Relaxed structures: PtNiGeSi

Films of PtNiGeSi with (010) faces were cut to different thicknesses. Each has the bulk's composition, and bare surfaces. Indices refer to the conventional cell of the ordered crystal (P21/m). The in-plane lattice was held at the bulk's, and all atoms relaxed.

The (010) surface of PtNiGeSi (P21/m), 3.5 Å film, relaxed in PBEsol:
8
Lattice="5.9921 0 0 -0.0112 5.3079 0 0 0 14.7714" pbc="T T F"
Ge 2.996 1.386 5.81
Si 5.983 3.732 6.741
Pt 1.618 0.002 7.387
Ni 1.789 2.657 7.38
Ni 4.192 2.651 7.392
Pt 4.363 5.306 7.384
Si -0.002 1.576 8.031
Ge 2.985 3.922 8.962

The (010) surface of PtNiGeSi (P21/m), 5.3 Å film, relaxed in PBEsol:
12
Lattice="5.9921 0 0 -0.0112 5.3079 0 0 0 16.5428" pbc="T T F"
Ge 3.438 1.112 6.433
Pt 1.155 0.075 6.589
Si 5.626 3.518 6.688
Ni 1.733 2.682 6.796
Si 0.428 1.664 8.271
Ni 4.156 2.615 8.271
Ge 2.506 4.27 8.271
Pt 4.77 5.281 8.271
Ni 1.733 2.682 9.746
Si 5.626 3.518 9.855
Pt 1.155 0.075 9.954
Ge 3.438 1.112 10.109
